Relaxed structures from a DFT study of Er on Si's site in GeSi (F-43m); ordered model, Er relaxed off the site

They can include metastable forms, forms that only their symmetry keeps from distorting, and reference structures, such as a clean host or a free molecule. Many lattices were held, and may come from another functional.

A supercell with the defect (1 Er, 108 Ge and 107 Si atoms, charge -1), relaxed in r2SCAN:
216
Lattice="0 16.6599 0 -16.6599 0 0 0 0 16.6599" pbc="T T T"
Ge -5.552 0 0
Ge -8.33 2.777 0
Ge -2.766 2.774 0.003
Ge -5.555 5.553 0.001
Ge -0.039 5.559 0.029
Ge -13.883 8.33 0
Ge -2.782 8.336 -0.001
Ge -8.305 8.355 0.001
Ge -11.107 11.105 0.001
Ge -5.545 11.115 0
Ge 0 11.108 0
Ge -13.886 13.894 0.003
Ge -8.324 13.878 -0.001
Ge -2.774 13.886 0.004
Ge -11.101 16.621 0.029
Ge -11.072 5.588 0.055
Er -14.834 1.826 0.951
Si -9.718 1.386 1.391
Si -4.162 1.389 1.388
Si -6.943 4.165 1.392
Si -1.418 4.173 1.435
Si -15.274 6.942 1.391
Si -9.671 6.989 1.408
Si -4.181 6.957 1.389
Si -12.495 9.717 1.392
Si -6.927 9.733 1.388
Si -1.389 9.719 1.389
Si -15.271 12.498 1.388
Si -9.703 12.479 1.389
Si -4.161 12.499 1.385
Si -12.486 15.242 1.435
Si -6.941 15.271 1.389
Si -1.378 15.282 1.365
Si -12.464 4.196 1.464
Ge -2.758 0.008 2.769
Ge -11.101 2.748 2.816
Ge -5.552 2.777 2.777
Ge -0.002 2.796 2.779
Ge -13.912 5.559 2.816
Ge -8.32 5.561 2.785
Ge -2.807 5.577 2.779
Ge -11.099 8.34 2.785
Ge -5.557 8.341 2.779
Ge -0.003 8.329 2.78
Ge -13.883 11.108 2.777
Ge -8.319 11.102 2.779
Ge -2.773 11.113 2.776
Ge -16.652 13.902 2.769
Ge -11.083 13.853 2.779
Ge -5.547 13.887 2.776
Ge -13.864 16.657 2.779
Ge -8.331 16.657 2.78
Si -12.487 1.342 4.195
Si -6.941 1.388 4.166
Si -1.378 1.412 4.155
Si -15.318 4.173 4.195
Si -9.712 4.167 4.171
Si -4.169 4.167 4.171
Si -12.493 6.948 4.172
Si -6.936 6.944 4.173
Si -1.394 6.942 4.171
Si -15.272 9.719 4.166
Si -9.716 9.724 4.173
Si -4.163 9.723 4.166
Si -12.493 12.491 4.171
Si -6.937 12.497 4.166
Si -1.38 12.507 4.157
Si -15.248 15.282 4.155
Si -9.718 15.266 4.171
Si -4.153 15.28 4.157
Ge -16.652 0.008 5.535
Ge -5.547 0.001 5.55
Ge -13.886 2.774 5.543
Ge 0.001 11.113 5.55
Ge -2.772 13.888 5.549
Ge -8.324 2.778 5.559
Ge -2.774 2.773 5.551
Ge -11.108 5.552 5.556
Ge -5.553 5.556 5.56
Ge -0.002 5.577 5.583
Ge -13.882 8.336 5.559
Ge -8.33 8.33 5.556
Ge -2.778 8.335 5.555
Ge -11.104 11.107 5.56
Ge -5.551 11.109 5.554
Ge -13.887 13.886 5.551
Ge -8.325 13.882 5.555
Ge -11.083 16.658 5.583
Si -15.271 1.389 6.939
Si -4.161 1.392 6.938
Si -12.501 4.158 6.94
Si -6.941 4.167 6.948
Si -1.394 4.167 6.946
Si -9.719 6.941 6.943
Si -4.166 6.944 6.943
Si -12.493 9.719 6.948
Si -6.941 9.719 6.943
Si -1.389 9.723 6.94
Si -15.268 12.499 6.938
Si -9.716 12.494 6.943
Si -4.162 12.498 6.939
Si -12.493 15.266 6.946
Si -6.937 15.271 6.94
Si -1.38 15.28 6.93
Si -9.703 1.388 6.958
Si -15.272 6.957 6.958
Ge -13.883 0 8.329
Ge -8.319 -0.002 8.334
Ge -2.773 0.001 8.324
Ge -11.107 2.776 8.332
Ge -5.545 2.777 8.322
Ge 0 2.777 8.329
Ge -13.884 5.553 8.332
Ge -8.334 5.553 8.334
Ge -2.783 5.556 8.329
Ge -11.107 8.326 8.334
Ge -5.556 8.33 8.332
Ge -0.002 8.341 8.334
Ge -13.883 11.115 8.322
Ge -8.33 11.104 8.332
Ge -2.777 11.109 8.328
Ge -11.104 13.877 8.329
Ge -5.551 13.883 8.328
Ge 0.001 13.887 8.324
Si -12.495 1.385 9.72
Si -6.927 1.389 9.704
Si -1.389 1.388 9.718
Si -15.275 4.165 9.72
Si -9.723 4.164 9.724
Si -4.171 4.167 9.718
Si -12.496 6.937 9.724
Si -6.946 6.94 9.723
Si -1.396 6.944 9.713
Si -15.271 9.733 9.704
Si -9.72 9.714 9.723
Si -4.167 9.719 9.718
Si -12.493 12.49 9.718
Si -6.941 12.493 9.718
Si -1.389 12.497 9.713
Si -15.272 15.271 9.718
Si -9.716 15.264 9.713
Si -4.163 15.271 9.713
Ge -13.883 2.777 11.107
Ge -8.305 2.776 11.082
Ge -2.782 2.778 11.101
Ge -11.12 5.54 11.123
Ge -5.557 5.553 11.111
Ge -0.008 5.561 11.097
Ge -8.337 8.323 11.114
Ge -2.779 8.33 11.106
Ge -13.884 8.355 11.082
Ge -11.107 11.103 11.111
Ge -5.556 11.104 11.107
Ge -0.002 11.102 11.096
Ge -13.882 13.878 11.101
Ge -8.33 13.881 11.106
Ge -2.778 13.882 11.102
Ge -11.099 16.652 11.097
Ge -5.558 16.658 11.096
Ge -0.003 16.657 11.108
Si -9.671 1.369 12.448
Si -15.291 6.989 12.448
Si -15.274 1.386 12.495
Si -4.181 1.388 12.48
Si -12.51 4.15 12.522
Si -6.947 4.164 12.5
Si -1.395 4.167 12.489
Si -9.728 6.932 12.505
Si -4.167 6.941 12.496
Si -12.496 9.713 12.5
Si -6.946 9.714 12.496
Si -1.396 9.724 12.493
Si -15.272 12.479 12.48
Si -9.719 12.493 12.496
Si -4.166 12.494 12.493
Si -12.493 15.265 12.489
Si -6.936 15.264 12.493
Si -1.394 15.266 12.495
Ge -11.072 2.722 13.849
Ge -13.938 5.588 13.849
Ge -0.039 2.748 13.878
Ge -5.555 2.776 13.884
Ge -8.346 5.54 13.897
Ge -2.78 5.552 13.885
Ge -11.12 8.314 13.897
Ge -5.557 8.326 13.884
Ge -0.008 8.34 13.876
Ge -13.884 11.105 13.884
Ge -8.334 11.103 13.884
Ge -2.783 11.107 13.881
Ge -11.108 13.88 13.885
Ge -5.553 13.877 13.881
Ge -0.003 13.854 13.86
Ge -13.912 16.621 13.878
Ge -8.32 16.652 13.876
Ge -2.807 16.658 13.86
Si -12.464 1.313 15.241
Si -15.347 4.196 15.241
Si -1.418 1.342 15.263
Si -6.943 1.385 15.272
Si -9.745 4.15 15.287
Si -4.163 4.159 15.278
Si -12.51 6.915 15.287
Si -6.947 6.937 15.273
Si -1.395 6.948 15.27
Si -15.275 9.717 15.272
Si -9.723 9.713 15.273
Si -4.171 9.719 15.27
Si -12.502 12.497 15.278
Si -6.941 12.49 15.27
Si -1.394 12.491 15.27
Si -15.318 15.242 15.263
Si -9.712 15.265 15.27
Si -4.169 15.266 15.27
Ge -13.155 3.505 15.932
Ge -0.002 16.658 16.641

A supercell with the defect (1 Er, 32 Ge and 31 Si atoms, charge -1), relaxed in PBEsol with r2SCAN's correction to the forces for the k-mesh:
64
Lattice="0 11.1205 0 -11.1205 0 0 0 0 11.1205" pbc="T T T"
Ge -5.494 5.607 0.033
Ge -2.705 8.422 0.005
Ge -5.557 11.059 0.041
Ge -10.918 0.179 0.054
Ge -0.043 5.536 0.06
Er -9.315 2.412 0.973
Si -1.28 9.849 1.342
Si -4.171 1.374 1.395
Si -9.73 6.954 1.391
Si -4.078 7.003 1.39
Si -6.966 9.713 1.45
Si -1.376 4.072 1.471
Si -6.887 4.218 1.475
Ge -8.393 0.181 2.578
Ge -5.55 2.74 2.827
Ge -8.399 5.536 2.824
Ge -2.757 5.559 2.784
Ge -5.56 8.285 2.778
Ge -11.102 8.388 2.763
Ge -2.788 11.087 2.778
Ge -0.089 2.529 2.869
Si -1.369 6.966 4.15
Si -9.681 9.851 4.06
Si -6.967 1.323 4.166
Si -9.811 4.072 4.156
Si -4.178 4.182 4.175
Si -6.969 6.928 4.191
Si -4.184 9.685 4.164
Si -1.504 1.335 4.284
Ge -8.337 2.753 5.547
Ge -0.003 5.558 5.538
Ge -8.345 8.423 5.485
Ge -2.822 2.805 5.603
Ge -5.591 5.53 5.589
Ge -2.78 8.316 5.56
Ge -11.118 11.087 5.569
Ge -5.547 11.098 5.554
Si -4.155 1.344 6.937
Si -9.729 7.003 6.858
Si -9.734 1.374 6.952
Si -6.961 4.107 6.989
Si -1.394 4.182 6.959
Si -4.177 6.925 6.958
Si -6.943 9.72 6.952
Si -1.384 9.685 6.965
Ge -0.046 2.74 8.332
Ge -8.372 5.607 8.274
Ge -11.118 8.284 8.34
Ge -5.567 8.317 8.348
Ge -8.381 11.059 8.338
Ge -2.773 11.098 8.328
Ge -5.574 2.642 8.355
Ge -2.808 5.529 8.372
Si -1.384 1.323 9.749
Si -4.209 4.107 9.741
Si -9.815 4.219 9.668
Si -6.963 6.925 9.744
Si -1.41 6.928 9.75
Si -9.79 9.712 9.746
Si -4.171 9.72 9.724
Si -7.018 1.263 9.799
Ge -7.499 3.606 10.28
Ge -2.766 2.752 11.117
Ge -8.337 8.352 11.117

A supercell with the defect (1 Er, 32 Ge and 31 Si atoms, charge -1), relaxed in PBEsol with r2SCAN's correction to the forces for the k-mesh:
64
Lattice="0 11.1205 0 -11.1205 0 0 0 0 11.1205" pbc="T T T"
Ge -11.059 0.061 0.044
Ge -2.774 2.773 0.007
Ge -0.049 5.557 0.042
Ge -8.348 8.347 0.007
Ge -5.564 11.071 0.042
Ge -5.526 5.594 0.068
Er -9.179 1.942 0.838
Si -4.173 1.383 1.397
Si -9.737 6.947 1.397
Si -4.115 7.006 1.402
Si -1.353 9.768 1.371
Si -6.937 4.183 1.478
Si -1.413 4.151 1.451
Si -6.969 9.708 1.451
Ge -8.384 0.061 2.719
Ge -11.059 2.736 2.719
Ge -2.768 -0.001 2.781
Ge -5.564 2.738 2.829
Ge -8.383 5.557 2.829
Ge -2.798 5.576 2.789
Ge -5.545 8.322 2.789
Ge -0.001 8.352 2.781
Si -1.353 1.41 4.133
Si -9.711 9.768 4.133
Si -6.969 1.329 4.193
Si -9.791 4.151 4.193
Si -4.181 4.174 4.181
Si -6.947 6.939 4.181
Si -1.395 6.95 4.175
Si -4.17 9.726 4.175
Ge -0.001 -0.001 5.548
Ge -2.741 2.787 5.521
Ge -8.334 8.379 5.521
Ge -8.348 2.773 5.554
Ge -5.584 5.537 5.59
Ge -0.009 5.576 5.578
Ge -2.787 8.333 5.567
Ge -5.545 11.111 5.578
Si -4.115 1.378 6.895
Si -9.742 7.006 6.895
Si -9.737 1.383 6.953
Si -6.979 4.141 6.987
Si -1.401 4.174 6.961
Si -4.183 6.938 6.963
Si -6.947 9.719 6.961
Si -1.395 9.726 6.95
Ge -5.526 2.712 8.306
Ge -0.049 2.738 8.344
Ge -8.409 5.594 8.306
Ge -0.009 8.322 8.325
Ge -8.383 11.071 8.344
Ge -2.798 11.111 8.325
Ge -2.81 5.537 8.364
Ge -5.584 8.311 8.364
Si -6.937 1.302 9.718
Si -1.413 1.329 9.75
Si -9.818 4.183 9.718
Si -1.401 6.939 9.727
Si -9.791 9.708 9.75
Si -4.181 9.719 9.727
Si -4.207 4.141 9.759
Si -6.979 6.914 9.759
Ge -7.509 3.612 10.289
Ge -2.741 8.379 11.114
